Relaxed structures: PbS

In PbS, one Pb atom in 27 was replaced by Ca or Sc. All runs used one cell of 54 atoms, in which the atoms and the lattice relaxed.

PbS (Fm-3m), relaxed in r2SCAN+rVV10+SOC (our DFT code):
{"group": "Fm-3m", "cell": {"a": 5.929}, "sites": [["Pb", "4a", 0, 0, 0], ["S", "4b", 0, 0, 0.5]]}

Ca substituting for Pb in PbS (Fm-3m), 1 in 27, relaxed in r2SCAN (our DFT code):
{"group": "Fm-3m", "cell": {"a": 17.898}, "sites": [["Ca", "4a", 0, 0, 0], ["Pb", "24e", 0, 0, 0.3328], ["Pb", "32f", 0.1666, 0.1666, 0.3334], ["Pb", "48h", 0, 0.166, 0.166], ["S", "4b", 0, 0, 0.5], ["S", "24e", 0, 0, 0.1616], ["S", "32f", 0.1666, 0.1666, 0.1666], ["S", "48i", 0, 0.1664, 0.3336]]}

Ca substituting for Pb in PbS (Fm-3m), 1 in 27, relaxed in PBEsol (our DFT code):
{"group": "Fm-3m", "cell": {"a": 17.685}, "sites": [["Ca", "4a", 0, 0, 0], ["Pb", "24e", 0, 0, 0.3327], ["Pb", "32f", 0.1666, 0.1666, 0.3334], ["Pb", "48h", 0, 0.1661, 0.1661], ["S", "4b", 0, 0, 0.5], ["S", "24e", 0, 0, 0.1618], ["S", "32f", 0.1666, 0.1666, 0.1666], ["S", "48i", 0, 0.1666, 0.3334]]}

Ca substituting for Pb in PbS (Fm-3m), 1 in 27, relaxed in r2SCAN+rVV10+SOC (our DFT code):
{"group": "Fm-3m", "cell": {"a": 17.766}, "sites": [["Ca", "4a", 0, 0, 0], ["Pb", "24e", 0, 0, 0.3329], ["Pb", "32f", 0.1666, 0.1666, 0.3334], ["Pb", "48h", 0, 0.1661, 0.1661], ["S", "4b", 0, 0, 0.5], ["S", "24e", 0, 0, 0.1617], ["S", "32f", 0.1666, 0.1666, 0.1666], ["S", "48i", 0, 0.1665, 0.3335]]}

Ca substituting for Pb in PbS (Fm-3m), 1 in 27, relaxed in LDA (CP2K):
{"group": "Fm-3m", "cell": {"a": 17.411}, "sites": [["Ca", "4a", 0, 0, 0], ["Pb", "24e", 0, 0, 0.3328], ["Pb", "32f", 0.1666, 0.1666, 0.3334], ["Pb", "48h", 0, 0.1663, 0.1663], ["S", "4b", 0, 0, 0.5], ["S", "24e", 0, 0, 0.1626], ["S", "32f", 0.1667, 0.1667, 0.1667], ["S", "48i", 0, 0.1666, 0.3334]]}

Sc substituting for Pb in PbS (Fm-3m), 1 in 27, relaxed in r2SCAN (our DFT code):
{"group": "Fm-3m", "cell": {"a": 17.857}, "sites": [["Pb", "24e", 0, 0, 0.3325], ["Pb", "32f", 0.167, 0.167, 0.333], ["Pb", "48h", 0, 0.1658, 0.1658], ["S", "4b", 0, 0, 0.5], ["S", "24e", 0, 0, 0.1497], ["S", "32f", 0.1663, 0.1663, 0.1663], ["S", "48i", 0, 0.1658, 0.3342], ["Sc", "4a", 0, 0, 0]]}

Sc substituting for Pb in PbS (Fm-3m), 1 in 27, relaxed in PBEsol (our DFT code):
{"group": "Fm-3m", "cell": {"a": 17.639}, "sites": [["Pb", "24e", 0, 0, 0.3319], ["Pb", "32f", 0.167, 0.167, 0.333], ["Pb", "48h", 0, 0.1659, 0.1659], ["S", "4b", 0, 0, 0.5], ["S", "24e", 0, 0, 0.1502], ["S", "32f", 0.1663, 0.1663, 0.1663], ["S", "48i", 0, 0.166, 0.334], ["Sc", "4a", 0, 0, 0]]}

Sc substituting for Pb in PbS (Fm-3m), 1 in 27, relaxed in r2SCAN+rVV10+SOC (our DFT code):
{"group": "Fm-3m", "cell": {"a": 17.725}, "sites": [["Pb", "24e", 0, 0, 0.3323], ["Pb", "32f", 0.167, 0.167, 0.333], ["Pb", "48h", 0, 0.1659, 0.1659], ["S", "4b", 0, 0, 0.5], ["S", "24e", 0, 0, 0.1502], ["S", "32f", 0.1663, 0.1663, 0.1663], ["S", "48i", 0, 0.1659, 0.3341], ["Sc", "4a", 0, 0, 0]]}

Sc substituting for Pb in PbS (Fm-3m), 1 in 27, relaxed in LDA (CP2K):
{"group": "Fm-3m", "cell": {"a": 17.369}, "sites": [["Pb", "24e", 0, 0, 0.3317], ["Pb", "32f", 0.167, 0.167, 0.333], ["Pb", "48h", 0, 0.1661, 0.1661], ["S", "4b", 0, 0, 0.5], ["S", "24e", 0, 0, 0.1509], ["S", "32f", 0.1663, 0.1663, 0.1663], ["S", "48i", 0, 0.1661, 0.3339], ["Sc", "4a", 0, 0, 0]]}
